Relaxed structures: FeRu3

The outermost plane of Fe on both faces of a (0001) film of FeRu3 was replaced by Rh, Pd or Pt. The film has 16 atoms in its cell. They relaxed, at the in-plane lattice that an earlier step gave it.

A (0001) film of FeRu3, about 8 Å thick, relaxed in PBEsol (GPAW) (doubtful):
16
Lattice="5.2735 0 0 -2.6368 4.567 0 0 0 19.2256" pbc="T T F"
Ru 3.955 0.744 6.544
Ru 0.015 3.053 6.544
Ru 2.622 3.053 6.544
Fe 1.318 0.761 6.601
Ru 0.028 1.506 8.567
Ru 2.609 1.506 8.567
Ru -1.318 3.838 8.567
Fe 1.318 3.806 8.55
Ru 3.955 0.729 10.658
Fe 1.318 0.761 10.675
Ru 0.028 3.061 10.658
Ru 2.609 3.061 10.658
Fe 1.318 3.806 12.624
Ru 0.015 1.514 12.681
Ru 2.622 1.514 12.681
Ru -1.318 3.823 12.681

A (0001) film of FeRu3, about 8 Å thick, with Rh for the outermost Fe, relaxed in PBEsol (GPAW) (doubtful):
16
Lattice="5.2735 0 0 -2.6368 4.567 0 0 0 19.1241" pbc="T T F"
Rh 1.318 0.761 6.386
Ru 3.955 0.735 6.489
Ru 0.023 3.058 6.489
Ru 2.614 3.058 6.489
Ru 0.025 1.508 8.529
Ru 2.612 1.508 8.529
Ru -1.318 3.835 8.529
Fe 1.318 3.806 8.498
Ru 3.955 0.732 10.596
Fe 1.318 0.761 10.626
Ru 0.025 3.059 10.596
Ru 2.612 3.059 10.596
Ru 0.023 1.509 12.636
Ru 2.614 1.509 12.636
Ru -1.318 3.832 12.636
Rh 1.318 3.806 12.738

A (0001) film of FeRu3, about 8 Å thick, with Pd for the outermost Fe, spin-polarized, relaxed in PBEsol (GPAW):
16
Lattice="5.2735 0 0 -2.6368 4.567 0 0 0 19.1241" pbc="T T F"
Pd 1.318 0.761 6.294
Ru 3.955 0.738 6.485
Ru 0.02 3.056 6.485
Ru 2.617 3.056 6.485
Ru 0.03 1.505 8.537
Ru 2.606 1.505 8.537
Ru -1.318 3.841 8.537
Fe 1.318 3.806 8.522
Ru 3.955 0.726 10.587
Fe 1.318 0.761 10.603
Ru 0.03 3.062 10.587
Ru 2.606 3.062 10.587
Ru 0.02 1.511 12.639
Ru 2.617 1.511 12.639
Ru -1.318 3.829 12.639
Pd 1.318 3.806 12.83
